Computed properties of Tl2TaCl2Br4 (C2/m)

This crystal was derived from Tl2RuCl2Br4 (C2/m) by replacing Ru by Ta.

Method
Structure relaxed by r2SCAN in the program VASP. Also run on that structure: N12 (VASP). Relaxed separately: PBEsol (VASP) and the machine-learned potential MACE-MPA-0.

Computing times, on virtual CPUs of a shared Intel Xeon server
Method | k-points | One run
r2SCAN (VASP) | 6×6×6 | not given
r2SCAN (GPAW) | 6×6×6 | 7.4 min on 8 CPUs
PBEsol (VASP) | 6×6×6 | not given
N12 (VASP) | 6×6×6 | not given
MACE-MPA-0 | n/a | under 1 s on 1 CPU
One run is the wall time to compute the 9-atom cell from scratch, at fixed geometry with those k-points, plus any analysis of its bands, orbitals and charges, which differs between methods.

The formation energy's elemental references include the Br2 molecule. N12 is a nonseparable gradient functional of the Minnesota family, fitted to molecules and solids. The density of states is a broadened average over interpolated bands, and can be 20% or more from the value at the Fermi level itself. A review of the runs doubts the band gap and density of states, as a missing or small moment may come from starting with too little spin, or none.

Structure
data_Tl2TaCl2Br4
_symmetry_space_group_name_H-M 'C2/m'
_symmetry_Int_Tables_number 12
_cell_length_a 12.091
_cell_length_b 7.517
_cell_length_c 7.641
_cell_angle_alpha 90
_cell_angle_beta 128.45
_cell_angle_gamma 90
loop_
_atom_site_label
_atom_site_fract_x
_atom_site_fract_y
_atom_site_fract_z
Cl1 0.2469 0 0.2899
Br1 0.4719 0.2579 0.2087
Ta1 0 0 0
Tl1 0.2511 0 0.737

Properties
Property | r2SCAN | PBEsol | MACE-MPA-0 | N12
Formation energy (eV/atom) | −1.220 | −1.051 | −1.151 | n/a
Volume per atom (Å³) | 30.22 | 28.57 | 32.71 | n/a
Density of states at E_F (states/eV per atom) | 0.84 | 0.86 | n/a | 1.01

It has no band gap in r2SCAN, and the states at the Fermi level are mainly Ta d. The hybrid HSE06 in the program VASP has no result, as it failed a test of convergence.

Stability
At 0 K, MACE-MPA-0 finds a vibration that is very soft or unstable.